Computed properties of Hf3In5 (Pmmm)

Hf3In5 was derived from Ti3Ga5 (Pmmm) by replacing Ti by Hf, then replacing Ga by In.

Method
r2SCAN: meta-GGA DFT (VASP), gave the structure
HSE06: hybrid DFT (VASP), at the r2SCAN geometry
PBEsol: plane-wave DFT (VASP), relaxed for itself
SevenNet-l3i5: machine-learned potential, relaxed for itself

Computing times, on virtual CPUs of a shared Intel Xeon server
Method | k-points | One run
r2SCAN (VASP) | 10×9×5 | not given
r2SCAN (GPAW) | 10×9×5 | 3.4 min on 8 CPUs
PBEsol (VASP) | 10×9×5 | not given
OFR2 (VASP) | 10×9×5 | not given
SCAN (VASP) | 10×9×5 | not given
HSE06 (VASP) | 8×8×4 | not given
SevenNet-l3i5 | n/a | under 1 s on 1 CPU
One run is the wall time to compute the 8-atom cell from scratch, at fixed geometry with those k-points, plus any analysis of its bands, orbitals and charges, which differs between methods. HSE06 (VASP) takes its exact exchange from every second k-point along each axis.

HSE06 tends to make a metal's bands too wide and its moments too large, so a GGA is often nearer to measurement. The density of states is a broadened average over interpolated bands, and can be 20% or more from the value at the Fermi level itself.

Structure
The crystal is orthorhombic, Pmmm (No. 47), with a = 4.276 Å, b = 4.502 Å, c = 9.006 Å. Its sites are Hf 1a (0, 0, 0), 2s (1/2, 0, 0.263); In 1c (0, 0, 1/2), 1f (1/2, 1/2, 0), 1h (1/2, 1/2, 1/2), 2r (0, 1/2, 0.234).

Stability
At 0 K, SevenNet-l3i5 finds a vibration that is very soft or unstable.

Properties
Method | Formation energy (eV/atom) | Volume per atom (Å³) | Bulk modulus (GPa) | Density of states at E_F (states/eV per atom)
r2SCAN | −0.222 | 21.67 | n/a | 0.44
HSE06 | n/a | n/a | n/a | 0.34
PBEsol | −0.200 | 21.17 | n/a | 0.49
SevenNet-l3i5 | −0.118 | 22.18 | 87 | n/a

It has no band gap in r2SCAN, and the states at the Fermi level are mainly Hf d. It has none in HSE06 either.